Relaxed structures from a DFT study of Si on O's site in Al2O3 (R-3c)

They can include metastable forms and reference structures, such as a clean host or a free molecule. Learned potentials proposed many of the starting structures, and made any amorphous part.

A periodic cell (Al32O47Si, charge +2), relaxed in r2SCAN:
80
Lattice="-4.7595 -8.2436 0 -9.5189 0 0 -4.7595 -2.7479 -8.6638" pbc="T T T"
Al -11.968 -4.226 -8.486
Al -7.246 -4.146 -8.497
Al -9.592 -8.283 -8.417
Al -14.318 -8.24 -8.432
O -8.703 -9.819 -7.578
O -13.422 -9.621 -7.592
O -11.212 -8.395 -7.565
O -15.98 -8.27 -7.574
O -13.594 -6.788 -7.564
O -8.898 -6.765 -7.614
O -11.047 -5.525 -7.581
O -6.274 -5.472 -7.603
O -13.633 -4.297 -7.621
O -8.864 -4.254 -7.606
O -11.237 -2.778 -7.577
O -6.572 -2.668 -7.636
Al -7.308 -6.698 -6.822
Al -5.052 -2.916 -6.829
Al -11.929 -6.896 -6.729
Al -9.493 -2.767 -6.726
Al -11.957 -9.612 -6.255
Al -14.299 -5.576 -6.266
Al -9.607 -5.472 -6.26
Si -12.362 -2.361 -6.283
Al -16.073 -8.77 -5.813
O -10.248 -9.809 -5.443
O -12.572 -8.125 -5.371
O -7.994 -7.876 -5.397
O -15.237 -7.009 -5.425
O -10.468 -6.85 -5.398
O -12.674 -5.639 -5.395
O -7.916 -5.53 -5.45
O -5.521 -4.075 -5.423
O -10.31 -3.965 -5.417
O -8.034 -2.785 -5.426
O -14.673 -9.657 -5.347
Al -9.566 -8.263 -4.582
Al -7.185 -4.129 -4.568
Al -11.917 -4.214 -4.5
Al -14.106 -8.21 -4.409
Al -11.868 -6.871 -4.072
Al -4.873 -2.786 -4.065
Al -9.514 -2.741 -4.059
Al -7.238 -6.817 -4.037
O -4.041 -1.307 -3.35
O -6.259 -8.262 -3.315
O -6.442 -5.394 -3.258
O -3.879 -4.125 -3.27
O -11.215 -2.861 -3.297
O -10.991 -8.269 -3.246
O -13.535 -6.974 -3.198
O -8.857 -6.978 -3.201
O -11.21 -5.395 -3.212
O -8.64 -4.137 -3.247
O -6.471 -2.883 -3.246
O -8.792 -1.265 -3.165
Al -2.425 -1.386 -2.454
Al -9.561 -5.493 -2.386
Al -4.807 -5.509 -2.391
Al -7.151 -1.389 -2.394
Al -9.58 -8.237 -1.919
Al -11.952 -4.139 -1.893
Al -7.194 -4.144 -1.925
Al -14.302 -8.273 -1.849
O -12.648 -8.381 -1.052
O -7.932 -8.381 -1.131
O -5.548 -6.788 -1.079
O -8.116 -5.505 -1.082
O -5.547 -4.268 -1.1
O -10.299 -4.245 -1.086
O -7.922 -2.674 -1.087
O -3.177 -2.661 -1.102
O -10.511 -1.393 -1.102
O -5.719 -1.409 -1.111
O -10.313 -6.773 -1.036
O -12.881 -5.518 -1.036
Al -7.222 -6.891 -0.264
Al -9.586 -2.771 -0.265
Al -4.833 -2.784 -0.259
Al -11.947 -6.884 -0.2

A periodic cell (Al32O47Si, charge +1, atomic moments summing to 0.6 μB), relaxed in r2SCAN:
80
Lattice="-4.7595 -8.2436 0 -9.5189 0 0 -4.7595 -2.7479 -8.6638" pbc="T T T"
Al -9.57 -8.165 -8.471
Al -11.86 -4.167 -8.514
Al -7.148 -4.1 -8.453
Al -14.282 -8.236 -8.41
O -8.666 -9.503 -7.723
O -13.393 -9.61 -7.574
O -15.937 -8.283 -7.587
O -11.205 -8.336 -7.594
O -13.558 -6.704 -7.578
O -8.781 -6.714 -7.596
O -10.98 -5.488 -7.562
O -6.166 -5.427 -7.589
O -8.783 -4.221 -7.595
O -11.176 -2.73 -7.561
O -6.484 -2.599 -7.621
O -13.395 -4.079 -7.388
Al -4.926 -2.471 -6.813
Al -11.904 -6.868 -6.719
Al -7.135 -6.742 -6.746
Al -9.491 -2.772 -6.702
Al -11.983 -9.586 -6.255
Al -9.503 -5.519 -6.251
Al -16.55 -9.281 -6.22
Al -14.271 -5.476 -6.193
Si -12.474 -3.114 -6.04
O -14.95 -9.695 -5.417
O -10.323 -9.683 -5.43
O -12.646 -8.158 -5.393
O -7.904 -8.008 -5.402
O -15.208 -6.869 -5.411
O -10.438 -6.885 -5.409
O -7.85 -5.582 -5.421
O -5.545 -4.021 -5.398
O -8.053 -2.733 -5.403
O -12.641 -5.756 -5.346
O -10.091 -4.079 -5.331
Al -9.528 -8.256 -4.567
Al -7.17 -4.116 -4.559
Al -14.274 -8.23 -4.54
Al -11.758 -4.353 -4.41
Al -11.908 -6.962 -4.075
Al -7.149 -6.851 -4.071
Al -9.503 -2.754 -4.069
Al -4.798 -2.829 -4.112
O -6.229 -8.263 -3.263
O -4.007 -1.324 -3.344
O -10.963 -8.277 -3.235
O -13.554 -7.013 -3.222
O -8.796 -6.998 -3.221
O -11.154 -5.491 -3.179
O -6.42 -5.386 -3.234
O -3.828 -4.153 -3.226
O -8.592 -4.128 -3.206
O -11.137 -2.907 -3.21
O -6.427 -2.87 -3.239
O -8.795 -1.273 -3.228
Al -9.506 -5.518 -2.375
Al -4.766 -5.513 -2.414
Al -7.146 -1.387 -2.433
Al -2.39 -1.395 -2.442
Al -14.288 -8.245 -1.913
Al -9.534 -8.239 -1.915
Al -11.921 -4.115 -1.882
Al -7.146 -4.127 -1.921
O -12.626 -8.372 -1.077
O -7.88 -8.366 -1.114
O -5.53 -6.748 -1.117
O -12.842 -5.471 -1.107
O -8.085 -5.491 -1.069
O -10.27 -4.262 -1.07
O -5.504 -4.205 -1.078
O -7.891 -2.635 -1.055
O -3.101 -2.622 -1.081
O -10.418 -1.367 -1.051
O -5.674 -1.395 -1.106
O -10.272 -6.783 -1.031
Al -7.166 -6.862 -0.267
Al -11.966 -6.847 -0.264
Al -9.556 -2.801 -0.276
Al -4.745 -2.729 -0.236

A periodic cell (Al32O47Si, charge +1, atomic moments summing to 0.6 μB), relaxed in r2SCAN:
80
Lattice="-4.7595 -8.2436 0 -9.5189 0 0 -4.7595 -2.7479 -8.6638" pbc="T T T"
Al -14.273 -8.226 -8.468
Al -9.523 -8.226 -8.421
Al -11.906 -4.098 -8.396
Al -7.148 -4.102 -8.417
O -15.915 -8.252 -7.653
O -13.35 -9.599 -7.621
O -8.592 -9.595 -7.587
O -11.171 -8.358 -7.587
O -13.566 -6.74 -7.631
O -8.784 -6.724 -7.617
O -10.991 -5.472 -7.556
O -6.197 -5.449 -7.6
O -8.788 -4.22 -7.619
O -11.139 -2.585 -7.624
O -6.433 -2.622 -7.595
O -13.519 -4.165 -7.487
Al -11.916 -6.899 -6.776
Al -7.132 -6.778 -6.763
Al -9.495 -2.735 -6.781
Al -4.823 -2.684 -6.751
Al -16.552 -9.382 -6.414
Al -11.908 -9.621 -6.267
Al -14.289 -5.472 -6.272
Al -9.473 -5.523 -6.316
O -14.867 -9.671 -5.496
O -7.883 -7.982 -5.486
O -12.683 -5.784 -5.45
O -7.852 -5.565 -5.45
O -10.251 -9.733 -5.428
O -12.611 -8.177 -5.409
O -10.447 -6.857 -5.423
O -15.196 -6.847 -5.435
O -10.11 -4.052 -5.436
O -5.504 -4.01 -5.394
O -8.031 -2.749 -5.432
Al -11.69 -4.558 -4.762
Si -12.348 -2.499 -4.787
Al -9.499 -8.253 -4.614
Al -14.276 -8.213 -4.585
Al -7.187 -4.131 -4.575
Al -11.92 -7.004 -4.084
Al -7.152 -6.851 -4.12
Al -9.464 -2.707 -4.139
Al -4.911 -2.915 -3.964
O -6.233 -8.224 -3.272
O -8.805 -6.985 -3.268
O -11.198 -5.427 -3.273
O -8.639 -4.11 -3.26
O -11.215 -2.677 -3.343
O -3.996 -1.289 -3.284
O -10.963 -8.288 -3.245
O -13.558 -7.004 -3.24
O -6.455 -5.383 -3.245
O -6.502 -2.869 -3.208
O -8.797 -1.256 -3.239
O -3.959 -4.174 -3.062
Al -4.827 -5.55 -2.367
Al -9.535 -5.491 -2.429
Al -7.166 -1.374 -2.372
Al -2.379 -1.284 -2.323
Al -14.278 -8.244 -1.936
Al -9.543 -8.218 -1.93
Al -11.999 -4.139 -1.94
Al -7.174 -4.114 -1.903
O -10.296 -4.198 -1.166
O -12.638 -8.357 -1.083
O -7.889 -8.33 -1.092
O -5.512 -6.771 -1.087
O -10.27 -6.736 -1.115
O -12.848 -5.52 -1.064
O -8.092 -5.485 -1.101
O -7.894 -2.616 -1.058
O -3.103 -2.609 -1.094
O -5.687 -1.369 -1.097
O -10.444 -1.343 -1.075
O -5.55 -4.237 -1.029
Al -11.914 -6.874 -0.293
Al -9.548 -2.753 -0.272
Al -4.771 -2.736 -0.268
Al -7.155 -6.849 -0.248

A periodic cell (Al76O113Si, charge +6), relaxed in r2SCAN:
190
Lattice="7.1392 9.6176 4.3319 11.8987 -1.3739 -4.3319 -4.7595 10.9915 -4.3319" pbc="T T T"
Al 7.127 9.627 -8.136
O 5.425 9.72 -7.61
O 8.086 11.036 -7.568
O 7.923 8.142 -7.55
Al 4.678 11.016 -6.354
Al 9.63 11.166 -6.4
Al 7.157 6.914 -6.259
O 6.317 11.088 -5.527
O 8.783 4.233 -5.412
O 6.222 5.531 -5.394
O 10.967 5.492 -5.409
O 4.012 6.721 -5.427
O 8.786 6.796 -5.386
O 1.666 8.347 -5.407
O 11.146 8.34 -5.404
O 3.884 9.607 -5.401
O 1.661 10.868 -5.41
O 11.134 10.873 -5.411
O 8.789 12.446 -5.422
O 4.024 12.473 -5.414
O 10.979 13.727 -5.422
O 6.198 13.781 -5.427
O 8.788 14.981 -5.411
O 6.443 8.415 -5.339
Al 7.128 4.116 -4.575
Al 11.906 4.126 -4.585
Al 4.651 8.142 -4.583
Al 0.012 8.236 -4.577
Si 6.669 9.84 -4.635
Al 2.38 12.359 -4.574
Al 11.913 12.361 -4.571
Al 7.136 12.499 -4.636
Al 9.516 16.47 -4.578
Al 9.656 8.038 -4.421
Al 11.877 1.446 -4.068
Al 9.52 5.402 -4.086
Al 4.759 5.464 -4.088
Al -2.319 9.588 -4.055
Al 2.363 9.629 -4.092
Al 11.918 9.607 -4.098
Al 4.741 13.735 -4.095
Al 9.558 13.738 -4.097
Al 11.839 17.824 -4.068
O 7.86 10.612 -3.695
O 8.02 -0.018 -3.263
O 10.207 1.272 -3.292
O 10.453 4.087 -3.258
O 3.11 5.393 -3.258
O 12.637 5.369 -3.254
O 0.732 6.979 -3.259
O 12.802 8.223 -3.251
O 10.23 9.439 -3.282
O 5.608 9.606 -3.345
O 10.438 12.342 -3.263
O -1.632 13.699 -3.299
O 10.263 15.217 -3.262
O 8.067 16.465 -3.257
O 7.853 2.841 -3.247
O 12.641 2.872 -3.247
O 5.686 4.124 -3.239
O 7.881 5.334 -3.244
O 10.267 6.882 -3.18
O 5.473 7.01 -3.231
O 8.081 8.13 -3.188
O -1.445 8.224 -3.237
O 3.33 8.266 -3.23
O 0.718 9.505 -3.25
O -1.686 11.123 -3.186
O 3.113 11.094 -3.241
O 12.604 11.092 -3.241
O 5.748 12.343 -3.238
O 0.915 12.363 -3.242
O 7.89 13.536 -3.246
O 3.121 13.599 -3.224
O 12.631 13.618 -3.242
O 5.501 15.191 -3.239
O 15.017 15.229 -3.231
O 12.84 16.514 -3.216
O 10.223 17.737 -3.244
Al 9.5 2.746 -2.414
Al 4.764 2.752 -2.407
Al 14.29 2.824 -2.42
Al 7.13 6.733 -2.419
Al 2.35 6.85 -2.415
Al 11.95 6.83 -2.386
Al -2.371 6.852 -2.403
Al 7.24 9.497 -2.352
Al 0.005 10.983 -2.406
Al 9.678 10.956 -2.414
Al 14.254 10.99 -2.393
Al 4.709 11.064 -2.391
Al 2.391 15.086 -2.381
Al 7.139 15.14 -2.41
Al 11.916 15.108 -2.409
Al 9.487 19.213 -2.406
Al 4.768 0.003 -1.914
Al 2.403 4.142 -1.934
Al 7.141 4.081 -1.917
Al 11.892 4.135 -1.939
Al 9.577 8.096 -1.854
Al 0.002 8.228 -1.937
Al 4.664 8.167 -1.873
Al 14.248 8.245 -1.921
Al 2.362 12.365 -1.923
Al 11.921 12.375 -1.919
Al 16.643 12.362 -1.909
Al 7.123 12.502 -1.859
Al 0.024 16.478 -1.913
Al 4.764 16.459 -1.901
Al 9.505 16.466 -1.943
O 6.433 10.867 -1.29
O 6.426 8.295 -1.196
O 8.681 9.653 -1.204
O 8.784 12.176 -1.152
O 4.029 1.481 -1.089
O 6.215 2.739 -1.074
O 1.445 2.761 -1.112
O -0.729 3.977 -1.094
O 4.043 4.011 -1.09
O 8.779 4 -1.072
O 1.647 5.601 -1.093
O 6.405 5.636 -1.072
O 11.178 5.598 -1.072
O 15.965 5.615 -1.081
O 3.826 6.84 -1.061
O 13.365 6.856 -1.082
O 1.658 8.126 -1.103
O 11.18 8.117 -1.061
O 15.922 8.113 -1.117
O 4.088 9.742 -1.096
O 13.535 9.724 -1.076
O 10.957 10.95 -1.077
O 1.448 10.984 -1.083
O 15.723 10.979 -1.106
O 4.086 12.226 -1.062
O 13.542 12.248 -1.077
O 1.657 13.837 -1.071
O 11.174 13.833 -1.086
O 6.388 13.876 -1.054
O 3.836 15.102 -1.056
O 8.587 15.084 -1.114
O 1.656 16.371 -1.069
O 6.417 16.376 -1.08
O 4.044 17.98 -1.081
O 6.192 19.261 -1.063
O 8.571 6.834 -1.023
Al 2.411 1.445 -0.291
Al 16.577 9.616 -0.266
Al 9.528 13.752 -0.26
Al 9.544 5.446 -0.218
Al 4.755 5.48 -0.226
Al 2.353 9.599 -0.247
Al 11.91 9.591 -0.219
Al 4.749 13.754 -0.208
Al 2.416 17.793 -0.221
Al 7.127 9.624 -0.018
Al 4.803 2.766 0.232
Al 2.371 6.862 0.233
Al 14.246 10.996 0.248
Al 7.135 15.127 0.244
Al 7.184 6.78 0.303
Al 11.905 6.846 0.252
Al 4.657 10.997 0.317
Al 9.561 11.029 0.277
Al 2.386 15.097 0.265
O 8.076 13.736 1.039
O 5.509 4.253 1.086
O 3.33 5.528 1.091
O 8.083 5.455 1.121
O 10.254 6.726 1.088
O 5.528 6.815 1.09
O 7.862 8.346 1.108
O 12.597 8.344 1.102
O 3.096 8.36 1.052
O 5.672 9.635 1.106
O 10.374 9.603 1.087
O 3.057 10.869 1.086
O 7.88 10.879 1.098
O 12.596 10.868 1.085
O 5.528 12.409 1.08
O 10.25 12.492 1.071
O 3.312 13.713 1.089
O 5.494 14.974 1.103
Al 4.688 8.235 1.917
Al 9.556 8.178 1.93
Al 7.174 12.426 1.915
Al 7.146 9.61 2.357
O 6.325 8.333 3.405
O 8.676 9.546 3.392
O 6.453 10.971 3.397

A periodic cell (Al76O113Si, charge +6), relaxed in r2SCAN:
190
Lattice="7.1392 9.6176 4.3319 11.8987 -1.3739 -4.3319 -4.7595 10.9915 -4.3319" pbc="T T T"
O 8.041 10.954 -7.664
O 7.892 8.154 -7.555
O 5.443 9.722 -7.603
Al 7.06 9.613 -6.899
Al 9.531 10.999 -6.669
Al 7.128 6.854 -6.264
Al 4.701 11.009 -6.304
O 11.26 8.396 -5.455
O 6.421 10.939 -5.491
O 8.781 4.265 -5.403
O 6.203 5.481 -5.419
O 10.948 5.558 -5.378
O 4.032 6.73 -5.419
O 8.742 6.812 -5.356
O 1.666 8.335 -5.429
O 6.479 8.396 -5.37
O 3.865 9.603 -5.422
O 1.661 10.857 -5.405
O 4.035 12.47 -5.405
O 10.913 13.709 -5.397
O 6.195 13.78 -5.438
O 8.766 14.939 -5.418
O 8.751 9.682 -5.316
O 10.948 10.975 -5.345
O 8.775 12.214 -5.347
Al 9.699 8.158 -4.73
Al 7.133 4.122 -4.562
Al 11.88 4.143 -4.59
Al 0.017 8.222 -4.603
Al 4.722 8.2 -4.58
Al 2.381 12.335 -4.571
Al 11.971 12.437 -4.587
Al 7.03 12.47 -4.61
Al 9.515 16.499 -4.579
Al 6.898 9.768 -4.25
Si 9.505 10.975 -4.333
Al 11.862 1.395 -4.132
Al 4.751 5.466 -4.099
Al 9.474 5.485 -4.079
Al -2.371 9.579 -4.123
Al 2.406 9.597 -4.116
Al 12.028 9.606 -4.086
Al 4.711 13.733 -4.086
Al 9.493 13.835 -4.073
Al 11.873 17.844 -4.111
O 10.21 9.688 -3.36
O 8.049 -0.009 -3.256
O 10.236 1.262 -3.261
O 10.43 4.147 -3.251
O 3.109 5.379 -3.259
O 12.61 5.39 -3.254
O 0.731 6.963 -3.252
O 5.51 6.969 -3.265
O 3.325 8.23 -3.26
O 0.762 9.457 -3.282
O 8.038 10.912 -3.328
O -1.605 11.08 -3.303
O 12.576 11.13 -3.252
O 10.209 12.211 -3.306
O 5.724 12.316 -3.265
O 7.858 13.558 -3.262
O -1.679 13.677 -3.32
O 8.057 16.45 -3.272
O 10.239 17.728 -3.258
O 12.625 2.831 -3.226
O 7.867 2.864 -3.243
O 5.683 4.114 -3.245
O 7.845 5.404 -3.227
O 10.092 7.149 -3.216
O -1.458 8.248 -3.224
O 12.8 8.231 -3.249
O 5.491 9.506 -3.246
O 3.099 11.091 -3.243
O 0.882 12.362 -3.224
O 3.09 13.61 -3.239
O 12.566 13.6 -3.244
O 5.483 15.196 -3.25
O 10.251 15.219 -3.242
O 15.003 15.241 -3.228
O 12.825 16.505 -3.225
Al 14.299 2.826 -2.484
Al 0.074 10.908 -2.512
Al 4.773 2.745 -2.4
Al 9.515 2.752 -2.422
Al -2.374 6.855 -2.419
Al 2.39 6.86 -2.421
Al 11.942 6.863 -2.382
Al 4.735 10.987 -2.382
Al 14.298 10.988 -2.398
Al 2.367 15.1 -2.392
Al 7.123 15.12 -2.398
Al 11.896 15.119 -2.4
Al 9.523 19.21 -2.419
Al 6.966 6.642 -2.248
Al 11.875 4.144 -1.953
Al 0.042 8.199 -1.968
Al 9.504 10.934 -2.01
Al 4.783 -0.033 -1.909
Al 7.136 4.032 -1.899
Al 2.376 4.149 -1.919
Al 4.736 8.235 -1.925
Al 14.286 8.243 -1.922
Al 2.395 12.371 -1.932
Al 11.964 12.353 -1.851
Al 16.646 12.376 -1.913
Al 0.003 16.492 -1.912
Al 4.746 16.465 -1.902
Al 9.512 16.473 -1.927
Al 7.081 12.42 -1.846
Al 9.596 8.074 -1.646
O 6.431 8.088 -1.152
O 4.034 1.47 -1.115
O 6.205 2.708 -1.065
O 1.434 2.757 -1.125
O -0.739 4.027 -1.082
O 4.025 4.002 -1.075
O 8.776 3.99 -1.074
O 1.639 5.617 -1.077
O 11.138 5.639 -1.114
O 15.916 5.59 -1.081
O 8.528 6.797 -1.087
O 3.842 6.859 -1.092
O 13.355 6.857 -1.089
O 1.662 8.14 -1.098
O 15.925 8.122 -1.101
O 11.231 8.152 -1.069
O 8.76 9.568 -1.124
O 4.042 9.728 -1.092
O 13.548 9.734 -1.098
O 1.432 11.027 -1.088
O 6.252 10.966 -1.117
O 15.731 10.995 -1.088
O 4.044 12.247 -1.09
O 13.57 12.249 -1.07
O 1.652 13.838 -1.082
O 11.135 13.803 -1.109
O 6.383 13.87 -1.077
O 3.82 15.106 -1.066
O 8.584 15.086 -1.107
O 1.63 16.359 -1.051
O 6.405 16.371 -1.09
O 4.021 17.959 -1.076
O 6.216 19.209 -1.089
O 6.378 5.505 -1.012
O 10.982 10.991 -1.012
O 8.734 12.207 -1.015
Al 2.363 1.37 -0.463
Al 2.408 9.604 -0.252
Al 16.64 9.615 -0.277
Al 9.514 5.435 -0.209
Al 4.721 5.479 -0.218
Al 7.107 9.574 -0.229
Al 11.953 9.617 -0.188
Al 4.737 13.741 -0.223
Al 9.5 13.752 -0.222
Al 2.366 17.854 -0.246
Al 4.771 2.753 0.225
Al 2.369 6.89 0.219
Al 14.291 10.99 0.249
Al 7.127 15.11 0.248
Al 7.124 6.828 0.33
Al 11.912 6.848 0.269
Al 4.75 10.993 0.252
Al 2.395 15.127 0.259
Al 9.535 11.013 0.476
O 5.456 4.219 1.125
O 3.3 5.532 1.079
O 8.06 5.47 1.108
O 10.232 6.744 1.054
O 5.477 6.751 1.093
O 7.857 8.329 1.072
O 12.63 8.34 1.091
O 3.095 8.36 1.072
O 5.674 9.598 1.058
O 10.438 9.587 1.095
O 3.084 10.88 1.063
O 7.855 10.85 1.089
O 12.635 10.869 1.089
O 5.477 12.476 1.072
O 10.256 12.5 1.116
O 3.285 13.746 1.093
O 8.056 13.738 1.073
O 5.483 15 1.096
Al 4.738 8.238 1.917
Al 9.51 8.206 1.928
Al 7.113 12.376 1.906
Al 7.105 9.6 2.403
O 8.777 9.477 3.214
O 6.397 11.103 3.232
O 6.207 8.233 3.255

A periodic cell (Al32O47Si, charge +6), relaxed in r2SCAN:
80
Lattice="-4.7595 -8.2436 0 -9.5189 0 0 -4.7595 -2.7479 -8.6638" pbc="T T T"
Al -14.23 -2.74 -8.637
Al -14.239 -8.221 -8.401
Al -9.54 -8.142 -8.352
Al -7.22 -4.18 -8.396
Al -11.797 -4.144 -8.336
O -13.33 -9.631 -7.563
O -15.948 -8.297 -7.641
O -13.533 -6.69 -7.558
O -6.153 -5.428 -7.564
O -8.806 -4.229 -7.551
O -11.171 -8.399 -7.544
O -8.77 -6.731 -7.547
O -10.955 -5.505 -7.535
O -6.276 -2.717 -7.513
O -11.217 -2.575 -7.548
O -8.784 -9.767 -7.359
O -13.55 -3.929 -7.35
Al -11.871 -6.852 -6.707
Al -7.129 -6.788 -6.732
Al -9.516 -2.766 -6.72
Al -16.516 -9.43 -6.376
Si -5.005 -2.736 -6.402
Al -11.998 -9.548 -6.214
Al -14.241 -5.523 -6.207
Al -9.511 -5.504 -6.207
O -15.005 -9.733 -5.444
O -7.867 -8.178 -5.427
O -12.632 -8.09 -5.41
O -15.215 -6.855 -5.437
O -10.435 -6.891 -5.377
O -12.603 -5.554 -5.39
O -7.847 -5.599 -5.389
O -10.261 -4.002 -5.387
O -8.024 -2.748 -5.406
O -10.205 -9.812 -5.303
O -5.358 -3.94 -5.293
Al -14.294 -8.227 -4.703
Al -9.478 -8.215 -4.524
Al -7.213 -4.138 -4.481
Al -11.738 -4.318 -4.391
Al -11.879 -6.932 -4.057
Al -7.133 -6.856 -4.08
Al -9.513 -2.744 -4.079
Al -4.872 -2.77 -3.699
O -6.236 -8.277 -3.296
O -13.567 -6.945 -3.28
O -11.185 -2.86 -3.269
O -8.765 -1.253 -3.283
O -10.975 -8.28 -3.201
O -8.757 -7.014 -3.223
O -6.395 -5.383 -3.213
O -8.621 -4.114 -3.209
O -3.789 -4.106 -3.217
O -4.016 -1.294 -3.229
O -11.17 -5.468 -3.146
O -6.501 -2.877 -3.138
Al -9.485 -5.523 -2.398
Al -4.75 -5.482 -2.396
Al -7.16 -1.37 -2.354
Al -2.392 -1.382 -2.417
Al -14.295 -8.233 -2.265
Al -9.488 -8.253 -1.891
Al -11.904 -4.144 -1.838
Al -7.161 -4.097 -1.848
O -10.157 -6.772 -1.06
O -8.062 -5.452 -1.051
O -10.261 -4.266 -1.075
O -5.48 -4.253 -1.052
O -3.075 -2.627 -1.058
O -7.809 -8.378 -1.033
O -12.736 -8.275 -1.003
O -5.467 -6.906 -0.983
O -12.864 -5.533 -1.009
O -7.889 -2.562 -0.97
O -5.696 -1.355 -1.039
O -10.289 -1.286 -0.997
Al -11.755 -6.816 -0.345
Al -7.221 -6.81 -0.266
Al -9.546 -2.865 -0.271
Al -4.759 -2.742 -0.198

A periodic cell (Al76O113Si, charge +6), relaxed in r2SCAN:
190
Lattice="7.1392 9.6176 4.3319 11.8987 -1.3739 -4.3319 -4.7595 10.9915 -4.3319" pbc="T T T"
O 5.625 9.617 -7.53
O 7.872 8.434 -7.369
O 7.851 10.841 -7.39
Si 6.886 9.623 -6.417
Al 9.694 11.184 -6.381
Al 7.16 6.801 -6.228
Al 4.618 11.071 -6.233
O 8.782 4.247 -5.427
O 6.222 5.499 -5.415
O 10.965 5.495 -5.409
O 4.052 6.772 -5.438
O 8.797 6.8 -5.414
O 1.664 8.361 -5.421
O 11.138 8.357 -5.433
O 3.886 9.613 -5.435
O 1.675 10.877 -5.428
O 11.16 10.886 -5.427
O 8.78 12.412 -5.449
O 4.014 12.499 -5.393
O 6.219 13.703 -5.426
O 10.962 13.719 -5.447
O 8.79 14.977 -5.417
O 6.54 8.411 -5.325
O 6.441 10.796 -5.332
Al 7.13 4.109 -4.571
Al 11.906 4.139 -4.58
Al 0.024 8.229 -4.587
Al 2.36 12.376 -4.554
Al 11.912 12.381 -4.56
Al 9.498 16.467 -4.578
Al 4.661 8.218 -4.509
Al 7.165 12.4 -4.54
Al 9.678 8.038 -4.423
Al -4.704 10.992 -4.319
Al 11.851 1.471 -4.075
Al 9.516 5.408 -4.073
Al 4.757 5.485 -4.09
Al -2.265 9.607 -4.068
Al 2.348 9.635 -4.081
Al 11.916 9.627 -4.087
Al 4.759 13.743 -4.071
Al 9.546 13.744 -4.082
Al 11.823 17.77 -4.105
Al 7.03 9.584 -3.719
O 8.083 -0.037 -3.265
O 7.873 2.844 -3.251
O 5.691 4.126 -3.257
O 10.451 4.074 -3.256
O 3.112 5.391 -3.258
O 7.871 5.371 -3.256
O 0.718 6.988 -3.256
O 5.487 7.001 -3.277
O 8.097 8.231 -3.27
O 0.699 9.517 -3.262
O 10.219 9.48 -3.324
O 7.909 11.059 -3.29
O 12.62 11.107 -3.254
O 5.697 12.342 -3.266
O 0.897 12.383 -3.253
O 10.451 12.364 -3.264
O 7.885 13.607 -3.257
O 12.64 13.64 -3.254
O -1.69 13.678 -3.342
O 10.275 15.234 -3.27
O 15.026 15.291 -3.257
O 8.076 16.478 -3.252
O 10.229 1.196 -3.232
O 12.632 2.851 -3.242
O 12.627 5.36 -3.247
O 10.262 6.893 -3.191
O -1.461 8.246 -3.234
O 3.264 8.247 -3.249
O 12.798 8.24 -3.249
O 5.384 9.504 -3.201
O 3.082 11.112 -3.249
O -1.7 11.17 -3.231
O 3.107 13.625 -3.239
O 5.493 15.213 -3.242
O 12.884 16.523 -3.25
O 10.247 17.746 -3.249
Al 4.774 2.758 -2.441
Al 9.505 2.761 -2.388
Al 14.275 2.829 -2.421
Al 7.124 6.822 -2.409
Al 11.932 6.839 -2.385
Al -2.35 6.854 -2.404
Al 2.36 6.861 -2.418
Al 0.028 10.993 -2.401
Al 4.703 11.032 -2.387
Al 9.555 10.992 -2.421
Al 14.265 10.994 -2.417
Al 2.386 15.106 -2.416
Al 7.146 15.115 -2.414
Al 11.904 15.103 -2.402
Al 9.494 19.206 -2.408
Al 4.793 -0.002 -1.956
Al -0.001 16.468 -1.957
Al 2.396 4.144 -1.946
Al 7.144 4.114 -1.922
Al 11.885 4.114 -1.914
Al 0.009 8.233 -1.936
Al 4.707 8.244 -1.888
Al 9.537 8.21 -1.856
Al 14.26 8.248 -1.929
Al 2.366 12.38 -1.914
Al 7.141 12.396 -1.906
Al 11.903 12.369 -1.921
Al 16.645 12.374 -1.944
Al 4.77 16.471 -1.922
Al 9.518 16.474 -1.928
O 4.091 1.485 -1.118
O 1.41 2.715 -1.062
O 6.227 2.753 -1.089
O -0.741 3.965 -1.079
O 4.031 4.006 -1.095
O 8.796 4.007 -1.082
O 1.643 5.597 -1.09
O 6.406 5.61 -1.09
O 11.182 5.593 -1.067
O 15.971 5.613 -1.094
O 3.825 6.87 -1.083
O 8.59 6.854 -1.081
O 13.37 6.862 -1.082
O 1.637 8.13 -1.087
O 6.411 8.133 -1.139
O 11.177 8.125 -1.077
O 15.981 8.105 -1.065
O 4.004 9.742 -1.068
O 8.798 9.723 -1.126
O 13.565 9.725 -1.075
O 1.436 10.996 -1.084
O 6.212 10.993 -1.13
O 10.978 10.973 -1.102
O 15.725 11.015 -1.095
O 8.796 12.246 -1.101
O 4.026 12.264 -1.077
O 13.547 12.252 -1.088
O 1.647 13.852 -1.081
O 6.41 13.856 -1.081
O 11.176 13.855 -1.09
O 3.829 15.134 -1.063
O 8.597 15.111 -1.095
O 1.628 16.344 -1.101
O 6.409 16.387 -1.083
O 6.192 19.273 -1.073
O 4.025 18.041 -1.032
Al 2.513 1.453 -0.375
Al 7.138 9.62 -0.406
Al 4.751 5.502 -0.264
Al 11.91 9.609 -0.254
Al 16.549 9.67 -0.292
Al 9.525 13.746 -0.26
Al 2.373 17.721 -0.303
Al 9.528 5.476 -0.237
Al 2.353 9.617 -0.243
Al 4.762 13.752 -0.248
Al 4.817 2.791 0.205
Al 7.147 6.842 0.222
Al 2.36 6.873 0.222
Al 11.908 6.851 0.246
Al 4.723 11.001 0.229
Al 9.54 11.004 0.211
Al 14.247 11.01 0.232
Al 2.385 15.075 0.243
Al 7.143 15.124 0.228
O 7.908 8.353 1.026
O 5.652 9.584 1.025
O 7.849 10.911 1.025
O 5.492 4.253 1.07
O 3.313 5.524 1.074
O 8.069 5.507 1.105
O 10.258 6.737 1.092
O 5.513 6.79 1.095
O 12.616 8.349 1.086
O 3.069 8.358 1.079
O 10.411 9.625 1.1
O 3.1 10.874 1.1
O 12.623 10.872 1.068
O 5.497 12.442 1.104
O 10.239 12.473 1.087
O 3.311 13.737 1.084
O 8.077 13.758 1.076
O 5.497 14.989 1.088
Al 4.68 8.23 1.853
Al 9.562 8.199 1.877
Al 7.161 12.428 1.865
Al 7.127 9.614 2.04
O 6.395 8.325 3.337
O 8.678 9.601 3.321
O 6.421 10.936 3.342
